Relaxed structures: InGa4N3As2

In InGa4N3As2, every Ga atom was replaced by B or Al. Each began in the structure of InGa4N3As2, and the atoms and the lattice relaxed within its symmetry.

InGa4N3As2 (R3m), relaxed in vdW-DF2 (VASP):
{"group": "R3m", "cell": {"a": 3.723, "c": 46.33}, "sites": [["As", "3a", 0, 0, 0.1454], ["As", "3a", 0, 0, 0.9542], ["Ga", "3a", 0, 0, 0.0095], ["Ga", "3a", 0, 0, 0.3983], ["Ga", "3a", 0, 0, 0.597], ["Ga", "3a", 0, 0, 0.7876], ["In", "3a", 0, 0, 0.2046], ["N", "3a", 0, 0, 0.3551], ["N", "3a", 0, 0, 0.5538], ["N", "3a", 0, 0, 0.7445]]}

InGa4N3As2 (R3m), relaxed in HSE12 (our DFT code):
{"group": "R3m", "cell": {"a": 3.567, "c": 44.384}, "sites": [["As", "3a", 0, 0, 0.0454], ["As", "3a", 0, 0, 0.8544], ["Ga", "3a", 0, 0, 0.2123], ["Ga", "3a", 0, 0, 0.403], ["Ga", "3a", 0, 0, 0.6014], ["Ga", "3a", 0, 0, 0.9906], ["In", "3a", 0, 0, 0.7956], ["N", "3a", 0, 0, 0.2559], ["N", "3a", 0, 0, 0.4464], ["N", "3a", 0, 0, 0.645]]}

InB4N3As2 (R3m), unstable to distortion according to a learned potential, relaxed in PBEsol (our DFT code):
{"group": "R3m", "cell": {"a": 3.108, "c": 38.797}, "sites": [["As", "3a", 0, 0, 0.1363], ["As", "3a", 0, 0, 0.9579], ["B", "3a", 0, 0, 0.0103], ["B", "3a", 0, 0, 0.3953], ["B", "3a", 0, 0, 0.6024], ["B", "3a", 0, 0, 0.7818], ["In", "3a", 0, 0, 0.2034], ["N", "3a", 0, 0, 0.3565], ["N", "3a", 0, 0, 0.564], ["N", "3a", 0, 0, 0.742]]}

InB4N3As2 (R3m), unstable to distortion according to a learned potential, relaxed in vdW-DF2 (VASP):
{"group": "R3m", "cell": {"a": 3.231, "c": 39.496}, "sites": [["As", "3a", 0, 0, 0.0425], ["As", "3a", 0, 0, 0.8644], ["B", "3a", 0, 0, 0.2183], ["B", "3a", 0, 0, 0.3972], ["B", "3a", 0, 0, 0.6055], ["B", "3a", 0, 0, 0.9902], ["In", "3a", 0, 0, 0.7958], ["N", "3a", 0, 0, 0.2576], ["N", "3a", 0, 0, 0.4354], ["N", "3a", 0, 0, 0.6431]]}

InB4N3As2 (R3m), unstable to distortion according to a learned potential, relaxed in HSE06 (our DFT code):
{"group": "R3m", "cell": {"a": 3.126, "c": 38.492}, "sites": [["As", "3a", 0, 0, 0.0428], ["As", "3a", 0, 0, 0.8633], ["B", "3a", 0, 0, 0.2177], ["B", "3a", 0, 0, 0.3973], ["B", "3a", 0, 0, 0.6048], ["B", "3a", 0, 0, 0.9901], ["In", "3a", 0, 0, 0.796], ["N", "3a", 0, 0, 0.2577], ["N", "3a", 0, 0, 0.4366], ["N", "3a", 0, 0, 0.6436]]}

InB4N3As2 (R3m), unstable to distortion according to a learned potential, relaxed in HSE12 (our DFT code):
{"group": "R3m", "cell": {"a": 3.122, "c": 38.407}, "sites": [["As", "3a", 0, 0, 0.0429], ["As", "3a", 0, 0, 0.8632], ["B", "3a", 0, 0, 0.2176], ["B", "3a", 0, 0, 0.3973], ["B", "3a", 0, 0, 0.6048], ["B", "3a", 0, 0, 0.9901], ["In", "3a", 0, 0, 0.796], ["N", "3a", 0, 0, 0.2577], ["N", "3a", 0, 0, 0.4368], ["N", "3a", 0, 0, 0.6436]]}

InAl4N3As2 (R3m), relaxed in PBEsol (our DFT code):
{"group": "R3m", "cell": {"a": 3.495, "c": 44.479}, "sites": [["Al", "3a", 0, 0, 0.2146], ["Al", "3a", 0, 0, 0.4038], ["Al", "3a", 0, 0, 0.6016], ["Al", "3a", 0, 0, 0.9887], ["As", "3a", 0, 0, 0.0436], ["As", "3a", 0, 0, 0.8547], ["In", "3a", 0, 0, 0.7963], ["N", "3a", 0, 0, 0.2569], ["N", "3a", 0, 0, 0.4456], ["N", "3a", 0, 0, 0.6442]]}

InAl4N3As2 (R3m), relaxed in vdW-DF2 (VASP):
{"group": "R3m", "cell": {"a": 3.627, "c": 45.244}, "sites": [["Al", "3a", 0, 0, 0.2139], ["Al", "3a", 0, 0, 0.403], ["Al", "3a", 0, 0, 0.602], ["Al", "3a", 0, 0, 0.9898], ["As", "3a", 0, 0, 0.0446], ["As", "3a", 0, 0, 0.8558], ["In", "3a", 0, 0, 0.796], ["N", "3a", 0, 0, 0.2562], ["N", "3a", 0, 0, 0.4446], ["N", "3a", 0, 0, 0.6441]]}

InAl4N3As2 (R3m), relaxed in HSE06 (our DFT code):
{"group": "R3m", "cell": {"a": 3.521, "c": 44.074}, "sites": [["Al", "3a", 0, 0, 0.0105], ["Al", "3a", 0, 0, 0.3984], ["Al", "3a", 0, 0, 0.5965], ["Al", "3a", 0, 0, 0.7863], ["As", "3a", 0, 0, 0.1451], ["As", "3a", 0, 0, 0.9556], ["In", "3a", 0, 0, 0.2039], ["N", "3a", 0, 0, 0.3558], ["N", "3a", 0, 0, 0.5543], ["N", "3a", 0, 0, 0.7436]]}

InAl4N3As2 (R3m), relaxed in HSE12 (our DFT code):
{"group": "R3m", "cell": {"a": 3.519, "c": 43.876}, "sites": [["Al", "3a", 0, 0, 0.0104], ["Al", "3a", 0, 0, 0.3984], ["Al", "3a", 0, 0, 0.5966], ["Al", "3a", 0, 0, 0.7865], ["As", "3a", 0, 0, 0.1451], ["As", "3a", 0, 0, 0.9554], ["In", "3a", 0, 0, 0.2039], ["N", "3a", 0, 0, 0.3558], ["N", "3a", 0, 0, 0.5542], ["N", "3a", 0, 0, 0.7437]]}

InAl4N3As2 (R3m), held on the lattice of InGa4N3As2, relaxed in r2SCAN (our DFT code):
{"group": "R3m", "cell": {"a": 3.577, "c": 44.512}, "sites": [["Al", "3a", 0, 0, 0.0103], ["Al", "3a", 0, 0, 0.3983], ["Al", "3a", 0, 0, 0.5967], ["Al", "3a", 0, 0, 0.7864], ["As", "3a", 0, 0, 0.1448], ["As", "3a", 0, 0, 0.9553], ["In", "3a", 0, 0, 0.2041], ["N", "3a", 0, 0, 0.3558], ["N", "3a", 0, 0, 0.5546], ["N", "3a", 0, 0, 0.7438]]}

InAl4N3As2 (R3m), held on the lattice of InGa4N3As2, relaxed in PBEsol (our DFT code):
{"group": "R3m", "cell": {"a": 3.56, "c": 44.674}, "sites": [["Al", "3a", 0, 0, 0.214], ["Al", "3a", 0, 0, 0.4036], ["Al", "3a", 0, 0, 0.6016], ["Al", "3a", 0, 0, 0.9891], ["As", "3a", 0, 0, 0.0443], ["As", "3a", 0, 0, 0.855], ["In", "3a", 0, 0, 0.796], ["N", "3a", 0, 0, 0.2566], ["N", "3a", 0, 0, 0.4457], ["N", "3a", 0, 0, 0.6441]]}

InAl4N3As2 (R3m), held on the lattice of InGa4N3As2, relaxed in vdW-DF2 (VASP):
{"group": "R3m", "cell": {"a": 3.723, "c": 46.33}, "sites": [["Al", "3a", 0, 0, 0.2141], ["Al", "3a", 0, 0, 0.4029], ["Al", "3a", 0, 0, 0.6023], ["Al", "3a", 0, 0, 0.9901], ["As", "3a", 0, 0, 0.0451], ["As", "3a", 0, 0, 0.8563], ["In", "3a", 0, 0, 0.7955], ["N", "3a", 0, 0, 0.2558], ["N", "3a", 0, 0, 0.4442], ["N", "3a", 0, 0, 0.6438]]}

InAl4N3As2 (R3m), held on the lattice of InGa4N3As2, relaxed in HSE06 (our DFT code):
{"group": "R3m", "cell": {"a": 3.574, "c": 44.532}, "sites": [["Al", "3a", 0, 0, 0.0103], ["Al", "3a", 0, 0, 0.3983], ["Al", "3a", 0, 0, 0.5966], ["Al", "3a", 0, 0, 0.7864], ["As", "3a", 0, 0, 0.1449], ["As", "3a", 0, 0, 0.9552], ["In", "3a", 0, 0, 0.2042], ["N", "3a", 0, 0, 0.3559], ["N", "3a", 0, 0, 0.5544], ["N", "3a", 0, 0, 0.7438]]}

InAl4N3As2 (R3m), held on the lattice of InGa4N3As2, relaxed in HSE12 (our DFT code):
{"group": "R3m", "cell": {"a": 3.567, "c": 44.387}, "sites": [["Al", "3a", 0, 0, 0.2134], ["Al", "3a", 0, 0, 0.4034], ["Al", "3a", 0, 0, 0.6016], ["Al", "3a", 0, 0, 0.9898], ["As", "3a", 0, 0, 0.0449], ["As", "3a", 0, 0, 0.8551], ["In", "3a", 0, 0, 0.796], ["N", "3a", 0, 0, 0.2561], ["N", "3a", 0, 0, 0.4457], ["N", "3a", 0, 0, 0.6441]]}
